Computed properties of Ti2NiSn (Ama2)

Ti2NiSn was built from Mn2NiSn (Ama2; itself made from Mn3Sn by substitution) by replacing Mn by Ti.

We optimised the atoms and lattice with plane-wave PBE, keeping the symmetry. For comparison we relaxed it with the machine-learned potential PET-OMat-S.

Computing times, on virtual CPUs of a shared Intel Xeon (Granite Rapids) server
Method | k-points | One run
PBE | 9×8×8 | 98 s on 2 CPUs
PET-OMat-S | n/a | under 1 s on 1 CPU
One run is the wall time to compute the 8-atom cell from scratch, at fixed geometry with those k-points, plus any analysis of its bands, orbitals and charges, which differs between methods.

The density of states is a broadened average over interpolated bands, and can be 20% or more from the value at the Fermi level itself. The properties listed below are for a state with no moment on Ni.

Property | Method and value
Formation energy (eV/atom) | PBE gives −0.263, PET-OMat-S gives −0.264
Volume per atom (Å³) | PBE gives 16.61, PET-OMat-S gives 16.53
Bulk modulus (GPa) | PET-OMat-S gives 115
Density of states at E_F (states/eV per atom) | PBE gives 0.91

It has no band gap in PBE, and the states at the Fermi level are mainly Ti d.

At 0 K, PET-OMat-S finds no imaginary vibration in a supercell of 64 atoms.

{"space_group": "Ama2 (No. 40)", "abc_angstrom": [4.551, 9.954, 5.868], "angles": [90, 90, 90], "sites": [["Ti", "4b", 0.25, 0.377, 0.4858], ["Ti", "4b", 0.25, 0.0764, 0.2735], ["Ni", "4b", 0.25, 0.0846, 0.7403], ["Sn", "4b", 0.25, 0.3177, 0.0005]]}